Relaxed structures: AuAlAsBr

Films of AuAlAsBr with (010) faces were cut to different thicknesses. Each has the bulk's composition, and bare surfaces. Indices refer to the conventional cell of the ordered crystal (Cc). The in-plane lattice was held at the bulk's, and all atoms relaxed.

The (010) surface of AuAlAsBr (Cc), 9.1 Å film, relaxed in PBEsol:
16
Lattice="7.6111 -0.0008 0 -0.5869 6.4143 0 0 0 21.2109" pbc="T T F"
As 5.469 3.237 6.333
Br 1.272 0.615 7.39
Al -0.213 2.599 7.527
Au 5.281 1.591 8.205
Au 5.521 4.739 8.312
Br 1.357 3.747 8.937
Al -0.027 5.793 9.46
As 5.924 0.127 10.044
As 2.118 0.128 11.167
Al 3.779 5.792 11.751
Br 5.162 3.746 12.274
Au 1.716 4.739 12.899
Au 1.476 1.591 13.006
Al 3.592 2.599 13.684
Br 5.078 0.614 13.821
As 1.664 3.237 14.878

The (010) surface of AuAlAsBr (Cc), 13.7 Å film, relaxed in PBEsol:
24
Lattice="7.6111 -0.0008 0 -0.5869 6.4143 0 0 0 25.7708" pbc="T T F"
As 5.472 3.205 6.291
Br 1.266 0.66 7.404
Al -0.232 2.636 7.542
Au 5.272 1.559 8.163
Au 5.523 4.725 8.253
Br 1.318 3.788 8.992
Al -0.056 5.847 9.476
As 5.872 0.078 10.009
As 2.17 0.304 11.065
Al 3.718 5.654 11.667
Br 4.81 3.453 11.981
Au 1.451 4.97 12.79
Au 1.745 1.762 12.981
Br 5.103 0.246 13.789
Al 4.011 2.447 14.103
As 1.876 3.511 14.705
As 5.579 3.285 15.762
Al 0.237 2.639 16.295
Br 1.611 0.581 16.779
Au 5.817 1.518 17.518
Au 4.978 4.766 17.608
Al -0.525 5.843 18.229
Br 0.972 3.867 18.367
As 5.178 6.412 19.48

The (010) surface of AuAlAsBr (Cc), 18.2 Å film, relaxed in PBEsol:
32
Lattice="7.6111 -0.0008 0 -0.5869 6.4143 0 0 0 30.3306" pbc="T T F"
As 5.479 3.224 6.289
Br 1.265 0.678 7.444
Al -0.238 2.652 7.56
Au 5.256 1.581 8.159
Au 5.505 4.741 8.254
Br 1.299 3.807 9.015
Al -0.094 5.856 9.495
As 5.83 0.094 10.008
As 2.096 0.256 11.146
Al 3.682 5.657 11.668
Br 4.771 3.45 11.927
Au 1.446 4.888 12.83
Au 1.752 1.791 13.005
Br 5.109 0.261 13.785
Al 4.061 2.472 14.11
As 1.949 3.487 14.785
As 5.754 3.487 15.546
Al 0.255 2.472 16.22
Br 1.304 0.261 16.546
Au 5.558 1.791 17.326
Au 5.252 4.888 17.501
Br 0.966 3.451 18.403
Al -0.123 5.658 18.663
As 5.901 0.255 19.185
As 2.024 0.094 20.323
Al 3.712 5.856 20.836
Br 5.105 3.807 21.315
Au 1.699 4.742 22.076
Au 1.45 1.581 22.171
Al 3.567 2.651 22.771
Br 5.071 0.678 22.887
As 1.674 3.224 24.042

The (010) surface of AuAlAsBr (Cc), 22.8 Å film, relaxed in PBEsol:
40
Lattice="7.6111 -0.0008 0 -0.5869 6.4143 0 0 0 34.8905" pbc="T T F"
As 5.472 3.228 6.273
Br 1.257 0.68 7.43
Al 7.364 2.652 7.545
Au 5.247 1.583 8.143
Au 5.494 4.745 8.239
Br 1.282 3.806 9.013
Al -0.103 5.861 9.483
As 5.82 0.096 9.993
As 2.094 0.272 11.123
Al 3.674 5.67 11.662
Br 4.777 3.473 11.953
Au 1.432 4.908 12.811
Au 1.735 1.8 12.986
Br 5.092 0.276 13.779
Al 4.029 2.48 14.112
As 1.911 3.499 14.764
As 5.692 3.433 15.621
Al 0.234 2.476 16.217
Br 1.29 0.266 16.5
Au 5.572 1.707 17.368
Au 5.279 4.915 17.522
Br 0.996 3.473 18.39
Al -0.059 5.683 18.674
As 5.985 0.226 19.27
As 2.205 0.291 20.126
Al 3.735 5.687 20.778
Br 4.799 3.483 21.111
Au 1.442 5.007 21.905
Au 1.726 1.701 22.079
Br 5.07 0.266 22.937
Al 3.968 2.463 23.228
As 1.8 3.48 23.767
As 5.526 3.303 24.898
Al 0.191 2.654 25.408
Br 1.576 0.599 25.877
Au 5.787 1.538 26.652
Au 4.953 4.79 26.747
Al 7.071 5.859 27.345
Br 0.963 3.887 27.461
As 5.766 0.021 28.617
